BVGe2 (R3m)

This crystal was derived from BVC2 (R3m; itself made from SiGe by substitution) by replacing C by Ge.

Method
GPAW relaxed the cell in PBE, with GPAW's PBE PAW data sets, plane waves to 500 eV, Gaussian smearing of 0.1 eV. That geometry also served for r2SCAN+rVV10 (VASP).

Computing times, on virtual CPUs of a shared server
Method | k-points | One run
PBE (GPAW) | 13×13×13 | 3.5 min on 8 CPUs
r2SCAN+rVV10 (VASP) | 13×13×13 | not given
One run is the wall time to compute the 4-atom cell from scratch, at fixed geometry with those k-points, plus any analysis of its bands, orbitals and charges, which differs between methods.

A machine-learned potential finds that this structure, once disturbed, distorts and gains at least 137 meV per atom. The density of states is a broadened average over interpolated bands, and can be 20% or more from the value at the Fermi level itself. The Fermi velocity is from interpolated bands, which at times puts it 10 to 20% too low. Bulk BVGe2 was computed with parallel spins. At its relaxed geometry under PBE, one antiparallel start ends about 20 meV per magnetic atom lower, so the moment, gap and stability given are not the ground state's.

Properties
Formation energy (eV/atom): PBE gives 0.645
Spin moment per atom (μB): PBE gives 0.79, r2SCAN+rVV10 gives 0.92
Volume per atom (Å³): PBE gives 17.55
Density of states at E_F (states/eV per atom): PBE gives 0.79, r2SCAN+rVV10 gives 0.50
Mean Fermi velocity (10⁵ m/s): PBE gives 2.8, r2SCAN+rVV10 gives 4.1

It has no band gap in PBE, and the states at the Fermi level are mainly V d. The machine-learned potential MACE-MPA-0 has no result, as it relaxes the crystal to another structure.

Stability
In PBE it is unstable against its elements.

Structure
The crystal is trigonal (R3m). Its primitive cell in extended XYZ format, in Å:
4
Lattice="3.4761 0 0 -1.738 -3.0104 0 0 2.0069 -6.7072" pbc="T T T"
B 0 0 -0.164
Ge 0 -2.007 -0.403
Ge 1.738 -1.003 -4.741
V 0 -2.007 -3.076